Ag6Cl5I (Cmmm)

This crystal was modelled from Na6Cl5I (Cmmm; itself made from NaCl by substitution) by replacing Na by Ag.

Method
VASP relaxed the cell in PBEsol, with PBE PAW potentials (Cl, Ag, I), a 520 eV cutoff, Gaussian smearing of 0.02 eV. That geometry also served for the hybrid HSE03 (VASP). A copy was also relaxed with the machine-learned potential PET-OMat-S.

Computing times, on virtual CPUs of a shared server
Method | k-points | One run
PBEsol (VASP) | 4×4×4 | not given
r2SCAN (Quantum ESPRESSO) | 4×4×4 | 15 min on 8 CPUs
HSE03 (VASP) | 3×3×2 | not given
PET-OMat-S | n/a | under 1 s on 1 CPU
One run is the wall time to compute the 12-atom cell from scratch, at fixed geometry with those k-points, plus any analysis of its bands, orbitals and charges, which differs between methods.

A machine-learned potential finds that this structure, once disturbed, distorts and gains at least 10 meV per atom. The HSE03 k-mesh misses a band edge, which was reached by a step of 0.30 eV along the PBEsol bands. Spin-orbit coupling is left out of the properties listed below, though the crystal holds I. The formation energy's elemental references include the I2 molecule.

Properties
Band gap (eV): PBEsol gives 0.51, HSE03 gives 1.79
Formation energy (eV/atom): PBEsol gives −0.389, PET-OMat-S gives −0.515
Volume per atom (Å³): PBEsol gives 21.40, PET-OMat-S gives 23.32
Bulk modulus (GPa): PET-OMat-S gives 41

In PBEsol the gap is indirect; the valence edge is mainly Ag d, Cl p and I p; the conduction edge is mainly Ag s.

Stability
At 0 K, PET-OMat-S finds no imaginary vibration in a supercell of 24 atoms.

Structure
The crystal is orthorhombic (Cmmm). Its primitive cell in extended XYZ format, in Å:
12
Lattice="6.8934 5.2803 0 -8.6833 0.0241 0 0 0 5.5815" pbc="T T T"
Ag 0 0 0
Ag 1.671 3.518 0
Ag 4.173 4.362 2.791
Ag -3.461 1.786 0
Ag -0.895 2.652 2.791
Ag -5.963 0.942 2.791
Cl 1.709 3.531 2.791
Cl -3.499 1.774 2.791
Cl -0.895 2.652 0
Cl -6.006 0.928 0
Cl 4.216 4.377 0
I 0 0 2.791